Relaxed structures: Ag3Au5Al6

Hydrostatic pressure was applied to Ag3Au5Al6. The atoms and the lattice relaxed at each pressure.

Ag3Au5Al6 (Amm2), relaxed in r2SCAN (VASP):
{"group": "Amm2", "cell": {"a": 4.881, "b": 4.88, "c": 19.328}, "sites": [["Ag", "2a", 0, 0, 0.5726], ["Ag", "2a", 0, 0, 0.8488], ["Ag", "2b", 0.5, 0, 0.072], ["Al", "2a", 0, 0, 0.291], ["Al", "2a", 0, 0, 0.7099], ["Al", "2a", 0, 0, 0.998], ["Al", "2b", 0.5, 0, 0.2081], ["Al", "2b", 0.5, 0, 0.494], ["Al", "2b", 0.5, 0, 0.7912], ["Au", "2a", 0, 0, 0.1553], ["Au", "2a", 0, 0, 0.4309], ["Au", "2b", 0.5, 0, 0.3419], ["Au", "2b", 0.5, 0, 0.6555], ["Au", "2b", 0.5, 0, 0.9307]]}

Ag3Au5Al6 (Amm2), at 2.5 GPa, relaxed in r2SCAN (VASP):
{"group": "Amm2", "cell": {"a": 4.838, "b": 4.837, "c": 19.267}, "sites": [["Ag", "2a", 0, 0, 0.5724], ["Ag", "2a", 0, 0, 0.8489], ["Ag", "2b", 0.5, 0, 0.072], ["Al", "2a", 0, 0, 0.2907], ["Al", "2a", 0, 0, 0.7101], ["Al", "2a", 0, 0, 0.9982], ["Al", "2b", 0.5, 0, 0.2084], ["Al", "2b", 0.5, 0, 0.4946], ["Al", "2b", 0.5, 0, 0.7909], ["Au", "2a", 0, 0, 0.1549], ["Au", "2a", 0, 0, 0.4309], ["Au", "2b", 0.5, 0, 0.3423], ["Au", "2b", 0.5, 0, 0.655], ["Au", "2b", 0.5, 0, 0.9307]]}

Ag3Au5Al6 (Amm2), at 2.5 GPa, relaxed in PBEsol (VASP):
{"group": "Amm2", "cell": {"a": 4.82, "b": 4.819, "c": 19.134}, "sites": [["Ag", "2a", 0, 0, 0.1507], ["Ag", "2a", 0, 0, 0.4277], ["Ag", "2b", 0.5, 0, 0.9281], ["Al", "2a", 0, 0, 0.0014], ["Al", "2a", 0, 0, 0.2902], ["Al", "2a", 0, 0, 0.7091], ["Al", "2b", 0.5, 0, 0.209], ["Al", "2b", 0.5, 0, 0.5043], ["Al", "2b", 0.5, 0, 0.7917], ["Au", "2a", 0, 0, 0.5693], ["Au", "2a", 0, 0, 0.8463], ["Au", "2b", 0.5, 0, 0.0695], ["Au", "2b", 0.5, 0, 0.3463], ["Au", "2b", 0.5, 0, 0.6565]]}

Ag3Au5Al6 (Amm2), at 5 GPa, relaxed in r2SCAN (VASP):
{"group": "Amm2", "cell": {"a": 4.796, "b": 4.797, "c": 19.235}, "sites": [["Ag", "2a", 0, 0, 0.1512], ["Ag", "2a", 0, 0, 0.4278], ["Ag", "2b", 0.5, 0, 0.9282], ["Al", "2a", 0, 0, 0.0017], ["Al", "2a", 0, 0, 0.2897], ["Al", "2a", 0, 0, 0.7095], ["Al", "2b", 0.5, 0, 0.2094], ["Al", "2b", 0.5, 0, 0.5049], ["Al", "2b", 0.5, 0, 0.7913], ["Au", "2a", 0, 0, 0.5691], ["Au", "2a", 0, 0, 0.8454], ["Au", "2b", 0.5, 0, 0.0692], ["Au", "2b", 0.5, 0, 0.3453], ["Au", "2b", 0.5, 0, 0.6574]]}

Ag3Au5Al6 (Amm2), at 5 GPa, relaxed in PBEsol (VASP):
{"group": "Amm2", "cell": {"a": 4.781, "b": 4.781, "c": 19.096}, "sites": [["Ag", "2a", 0, 0, 0.5722], ["Ag", "2a", 0, 0, 0.8492], ["Ag", "2b", 0.5, 0, 0.0718], ["Al", "2a", 0, 0, 0.2907], ["Al", "2a", 0, 0, 0.71], ["Al", "2a", 0, 0, 0.9987], ["Al", "2b", 0.5, 0, 0.2085], ["Al", "2b", 0.5, 0, 0.4961], ["Al", "2b", 0.5, 0, 0.7907], ["Au", "2a", 0, 0, 0.1536], ["Au", "2a", 0, 0, 0.4307], ["Au", "2b", 0.5, 0, 0.3437], ["Au", "2b", 0.5, 0, 0.6535], ["Au", "2b", 0.5, 0, 0.9306]]}

Ag3Au5Al6 (Amm2), at 7.5 GPa, relaxed in r2SCAN (VASP):
{"group": "Amm2", "cell": {"a": 4.762, "b": 4.763, "c": 19.189}, "sites": [["Ag", "2a", 0, 0, 0.1512], ["Ag", "2a", 0, 0, 0.4279], ["Ag", "2b", 0.5, 0, 0.9282], ["Al", "2a", 0, 0, 0.0015], ["Al", "2a", 0, 0, 0.2896], ["Al", "2a", 0, 0, 0.7097], ["Al", "2b", 0.5, 0, 0.2096], ["Al", "2b", 0.5, 0, 0.5044], ["Al", "2b", 0.5, 0, 0.7912], ["Au", "2a", 0, 0, 0.5691], ["Au", "2a", 0, 0, 0.8456], ["Au", "2b", 0.5, 0, 0.0692], ["Au", "2b", 0.5, 0, 0.3456], ["Au", "2b", 0.5, 0, 0.6572]]}

Ag3Au5Al6 (Amm2), at 7.5 GPa, relaxed in PBEsol (VASP):
{"group": "Amm2", "cell": {"a": 4.748, "b": 4.748, "c": 19.051}, "sites": [["Ag", "2a", 0, 0, 0.1508], ["Ag", "2a", 0, 0, 0.4279], ["Ag", "2b", 0.5, 0, 0.9283], ["Al", "2a", 0, 0, 0.0012], ["Al", "2a", 0, 0, 0.2899], ["Al", "2a", 0, 0, 0.7095], ["Al", "2b", 0.5, 0, 0.2095], ["Al", "2b", 0.5, 0, 0.5036], ["Al", "2b", 0.5, 0, 0.7913], ["Au", "2a", 0, 0, 0.5693], ["Au", "2a", 0, 0, 0.8466], ["Au", "2b", 0.5, 0, 0.0694], ["Au", "2b", 0.5, 0, 0.3467], ["Au", "2b", 0.5, 0, 0.6561]]}

Ag3Au5Al6 (Amm2), at 10 GPa, relaxed in r2SCAN (VASP):
{"group": "Amm2", "cell": {"a": 4.733, "b": 4.733, "c": 19.136}, "sites": [["Ag", "2a", 0, 0, 0.1512], ["Ag", "2a", 0, 0, 0.428], ["Ag", "2b", 0.5, 0, 0.9283], ["Al", "2a", 0, 0, 0.0013], ["Al", "2a", 0, 0, 0.2895], ["Al", "2a", 0, 0, 0.7099], ["Al", "2b", 0.5, 0, 0.2098], ["Al", "2b", 0.5, 0, 0.504], ["Al", "2b", 0.5, 0, 0.791], ["Au", "2a", 0, 0, 0.5691], ["Au", "2a", 0, 0, 0.8458], ["Au", "2b", 0.5, 0, 0.0692], ["Au", "2b", 0.5, 0, 0.3458], ["Au", "2b", 0.5, 0, 0.657]]}

Ag3Au5Al6 (Amm2), at 10 GPa, relaxed in PBEsol (VASP):
{"group": "Amm2", "cell": {"a": 4.719, "b": 4.719, "c": 18.999}, "sites": [["Ag", "2a", 0, 0, 0.1509], ["Ag", "2a", 0, 0, 0.428], ["Ag", "2b", 0.5, 0, 0.9284], ["Al", "2a", 0, 0, 0.001], ["Al", "2a", 0, 0, 0.2897], ["Al", "2a", 0, 0, 0.7097], ["Al", "2b", 0.5, 0, 0.2096], ["Al", "2b", 0.5, 0, 0.5033], ["Al", "2b", 0.5, 0, 0.7912], ["Au", "2a", 0, 0, 0.5693], ["Au", "2a", 0, 0, 0.8468], ["Au", "2b", 0.5, 0, 0.0694], ["Au", "2b", 0.5, 0, 0.3469], ["Au", "2b", 0.5, 0, 0.656]]}
